Crystal record: Nb2WCN2 (Pm)

This crystal was modelled from Ta2WCN2 (Pm; itself made from TaN by substitution) by replacing Ta by Nb.

How was it computed?
VASP relaxed the cell in r2SCAN, with PBE PAW potentials (C, N, Nb_sv, W_sv), a 520 eV cutoff, Gaussian smearing of 0.1 eV. A copy was also relaxed with the machine-learned potential SevenNet-l3i5.

Computing times, on virtual CPUs of a shared Intel Xeon server
Method | k-points | One run
r2SCAN (VASP) | 8×13×8 | not given
r2SCAN (GPAW) | 8×13×8 | 8.7 min on 8 CPUs
SCAN (VASP) | 8×13×8 | not given
SevenNet-l3i5 | n/a | under 1 s on 1 CPU
One run is the wall time to compute the 6-atom cell from scratch, at fixed geometry with those k-points, plus any analysis of its bands, orbitals and charges, which differs between methods.

The formation energy's elemental references include diamond-cubic C. The density of states is a broadened average over interpolated bands, and can be 20% or more from the value at the Fermi level itself.

Where are the atoms?
The crystal is monoclinic (Pm). Its primitive cell in extended XYZ format, in Å:
6
Lattice="-2.5503 0 -4.5092 0 2.8854 0 5.2441 0 0.0055" pbc="T T T"
C -1.511 0 -2.748
N 1.034 0 -1.774
N 0.642 0 -4.466
Nb -0.012 0 -0.025
Nb 2.651 1.443 -1.502
W 0.033 1.443 -3.001

What does the calculation predict?
Property | Method and value
Formation energy (eV/atom) | r2SCAN gives −0.787, SevenNet-l3i5 gives −0.489
Volume per atom (Å³) | r2SCAN gives 11.36, SevenNet-l3i5 gives 11.63
Bulk modulus (GPa) | SevenNet-l3i5 gives 273
Density of states at E_F (states/eV per atom) | r2SCAN gives 0.17

It has no band gap in r2SCAN, and the states at the Fermi level are mainly Nb d and W d.

What is known of its stability?
At 0 K, SevenNet-l3i5 finds no imaginary vibration in a supercell of 48 atoms.